Relaxed structures: MoSi3C4

In MoSi3C4, every Mo atom was replaced by Ti, V or Nb. Each began in the structure of MoSi3C4, and the atoms and the lattice relaxed within its symmetry.

MoSi3C4 (Cm), relaxed in r2SCAN+D3(BJ)-ATM:
{"group": "Cm", "cell": {"a": 10.575, "b": 3.048, "c": 5.507, "beta": 98.81}, "sites": [["C", "2a", 0.015, 0.5, 0.4981], ["C", "2a", 0.2393, 0.5, 0.2265], ["C", "2a", 0.2449, 0, 0.7697], ["C", "2a", 0.4946, 0.5, 0.9925], ["Mo", "2a", 0.3194, 0, 0.4604], ["Si", "2a", 0.0606, 0.5, 0.1758], ["Si", "2a", 0.0642, 0, 0.6876], ["Si", "2a", 0.312, 0.5, 0.9394]]}

MoSi3C4 (Cm), relaxed in HSE06:
{"group": "Cm", "cell": {"a": 10.582, "b": 3.047, "c": 5.49, "beta": 98.79}, "sites": [["C", "2a", 0.0051, 0, 0.0084], ["C", "2a", 0.2555, 0.5, 0.2309], ["C", "2a", 0.2601, 0, 0.7708], ["C", "2a", 0.4856, 0, 0.5031], ["Mo", "2a", 0.1804, 0.5, 0.537], ["Si", "2a", 0.1876, 0, 0.0604], ["Si", "2a", 0.4366, 0.5, 0.3145], ["Si", "2a", 0.4391, 0, 0.8249]]}

TiSi3C4 (Cm), relaxed in r2SCAN:
{"group": "Cm", "cell": {"a": 10.49, "b": 3.129, "c": 5.453, "beta": 100.05}, "sites": [["C", "2a", 0.0033, 0, 0.0015], ["C", "2a", 0.2524, 0.5, 0.2344], ["C", "2a", 0.2574, 0, 0.7689], ["C", "2a", 0.4883, 0, 0.4966], ["Si", "2a", 0.1878, 0, 0.063], ["Si", "2a", 0.4351, 0.5, 0.3089], ["Si", "2a", 0.4391, 0, 0.8155], ["Ti", "2a", 0.1866, 0.5, 0.5611]]}

TiSi3C4 (Cm), relaxed in PBEsol:
{"group": "Cm", "cell": {"a": 10.482, "b": 3.123, "c": 5.442, "beta": 100.09}, "sites": [["C", "2a", 0.0031, 0, 0.0016], ["C", "2a", 0.2525, 0.5, 0.2352], ["C", "2a", 0.2571, 0, 0.768], ["C", "2a", 0.4888, 0, 0.4968], ["Si", "2a", 0.1874, 0, 0.0633], ["Si", "2a", 0.4354, 0.5, 0.3091], ["Si", "2a", 0.4392, 0, 0.8153], ["Ti", "2a", 0.1864, 0.5, 0.5606]]}

TiSi3C4 (Cm), relaxed in r2SCAN+D3(BJ)-ATM:
{"group": "Cm", "cell": {"a": 10.466, "b": 3.121, "c": 5.439, "beta": 100.06}, "sites": [["C", "2a", 0.0033, 0, 0.0015], ["C", "2a", 0.2525, 0.5, 0.2344], ["C", "2a", 0.2574, 0, 0.769], ["C", "2a", 0.4882, 0, 0.4966], ["Si", "2a", 0.1878, 0, 0.0631], ["Si", "2a", 0.4351, 0.5, 0.3089], ["Si", "2a", 0.4391, 0, 0.8155], ["Ti", "2a", 0.1865, 0.5, 0.561]]}

TiSi3C4 (Cm), relaxed in HSE06:
{"group": "Cm", "cell": {"a": 10.465, "b": 3.123, "c": 5.443, "beta": 100.0}, "sites": [["C", "2a", 0.0032, 0, 0.0013], ["C", "2a", 0.2522, 0.5, 0.2354], ["C", "2a", 0.2571, 0, 0.7681], ["C", "2a", 0.4889, 0, 0.4964], ["Si", "2a", 0.1878, 0, 0.0631], ["Si", "2a", 0.435, 0.5, 0.3086], ["Si", "2a", 0.4392, 0, 0.8155], ["Ti", "2a", 0.1867, 0.5, 0.5615]]}

VSi3C4 (Cm), spin-polarized, relaxed in PBEsol:
{"group": "Cm", "cell": {"a": 10.384, "b": 3.086, "c": 5.399, "beta": 99.8}, "sites": [["C", "2a", 0.0014, 0, 0.0013], ["C", "2a", 0.2518, 0.5, 0.2411], ["C", "2a", 0.2541, 0, 0.7594], ["C", "2a", 0.4934, 0, 0.4983], ["Si", "2a", 0.186, 0, 0.0651], ["Si", "2a", 0.4373, 0.5, 0.3116], ["Si", "2a", 0.4393, 0, 0.8142], ["V", "2a", 0.1866, 0.5, 0.5591]]}

VSi3C4 (Cm), spin-polarized, relaxed in r2SCAN+D3(BJ)-ATM:
{"group": "Cm", "cell": {"a": 10.398, "b": 3.085, "c": 5.395, "beta": 99.72}, "sites": [["C", "2a", 0.002, 0, 0.0014], ["C", "2a", 0.2519, 0.5, 0.24], ["C", "2a", 0.2554, 0, 0.7623], ["C", "2a", 0.492, 0, 0.4975], ["Si", "2a", 0.1863, 0, 0.0642], ["Si", "2a", 0.4367, 0.5, 0.3112], ["Si", "2a", 0.4394, 0, 0.8147], ["V", "2a", 0.1864, 0.5, 0.5587]]}

VSi3C4 (Cm), spin-polarized, relaxed in HSE06:
{"group": "Cm", "cell": {"a": 10.421, "b": 3.108, "c": 5.392, "beta": 100.77}, "sites": [["C", "2a", 0.0023, 0, 0.0033], ["C", "2a", 0.2532, 0.5, 0.2381], ["C", "2a", 0.2534, 0, 0.7588], ["C", "2a", 0.4921, 0, 0.5019], ["Si", "2a", 0.1874, 0, 0.0624], ["Si", "2a", 0.4373, 0.5, 0.3118], ["Si", "2a", 0.4382, 0, 0.8165], ["V", "2a", 0.186, 0.5, 0.5572]]}

NbSi3C4 (Cm), relaxed in PBEsol:
{"group": "Cm", "cell": {"a": 10.632, "b": 3.122, "c": 5.508, "beta": 99.69}, "sites": [["C", "2a", 0.0043, 0, 0.0024], ["C", "2a", 0.254, 0.5, 0.2282], ["C", "2a", 0.2607, 0, 0.7744], ["C", "2a", 0.484, 0, 0.4964], ["Nb", "2a", 0.1846, 0.5, 0.5568], ["Si", "2a", 0.1868, 0, 0.066], ["Si", "2a", 0.4348, 0.5, 0.3077], ["Si", "2a", 0.4408, 0, 0.8181]]}

NbSi3C4 (Cm), relaxed in r2SCAN+D3(BJ)-ATM:
{"group": "Cm", "cell": {"a": 10.62, "b": 3.123, "c": 5.509, "beta": 99.79}, "sites": [["C", "2a", 0.0047, 0, 0.0029], ["C", "2a", 0.2543, 0.5, 0.2267], ["C", "2a", 0.2608, 0, 0.7751], ["C", "2a", 0.4831, 0, 0.497], ["Nb", "2a", 0.1845, 0.5, 0.5557], ["Si", "2a", 0.1877, 0, 0.0655], ["Si", "2a", 0.4346, 0.5, 0.3082], ["Si", "2a", 0.4404, 0, 0.8189]]}

NbSi3C4 (Cm), relaxed in HSE06:
{"group": "Cm", "cell": {"a": 10.612, "b": 3.13, "c": 5.502, "beta": 99.94}, "sites": [["C", "2a", 0.0042, 0, 0.0032], ["C", "2a", 0.2547, 0.5, 0.227], ["C", "2a", 0.2595, 0, 0.7718], ["C", "2a", 0.4838, 0, 0.4983], ["Nb", "2a", 0.1848, 0.5, 0.5552], ["Si", "2a", 0.1874, 0, 0.0663], ["Si", "2a", 0.4355, 0.5, 0.3093], ["Si", "2a", 0.4401, 0, 0.8189]]}
